AuAl2Bi2 (C2/c)

The starting structure is that of AuSn4 (Aea2), with Sn replaced by equal parts of Al and Bi in one ordered arrangement.

GPAW relaxed the cell in PBEsol, with GPAW's PBE PAW data sets, plane waves to 550 eV, Gaussian smearing of 0.1 eV. A copy was also relaxed with the machine-learned potential MACE-MPA-0.

Computing times, on virtual CPUs of a shared server
Method | k-points | One run
PBEsol (GPAW) | 6×6×5 | 2.9 min on 8 CPUs
MACE-MPA-0 | n/a | under 1 s on 1 CPU
One run is the wall time to compute the 10-atom cell from scratch, at fixed geometry with those k-points, plus any analysis of its bands, orbitals and charges, which differs between methods.

The density of states is a broadened average over interpolated bands, and can be 20% or more from the value at the Fermi level itself.

data_AuAl2Bi2
_symmetry_space_group_name_H-M 'C2/c'
_symmetry_Int_Tables_number 15
_cell_length_a 11.711
_cell_length_b 6.244
_cell_length_c 6.428
_cell_angle_alpha 90
_cell_angle_beta 95.05
_cell_angle_gamma 90
loop_
_atom_site_label
_atom_site_fract_x
_atom_site_fract_y
_atom_site_fract_z
Al1 0.1158 0.0823 0.5897
Au1 0 0.2129 0.25
Bi1 0.3497 0.0694 0.0939

At 0 K, MACE-MPA-0 finds no imaginary vibration in a supercell of 80 atoms.

Property | Method and value
Formation energy (eV/atom) | PBEsol gives −0.071, MACE-MPA-0 gives −0.048
Volume per atom (Å³) | PBEsol gives 23.41, MACE-MPA-0 gives 24.52
Bulk modulus (GPa) | MACE-MPA-0 gives 55
Density of states at E_F (states/eV per atom) | PBEsol gives 0.35

It has no band gap in PBEsol.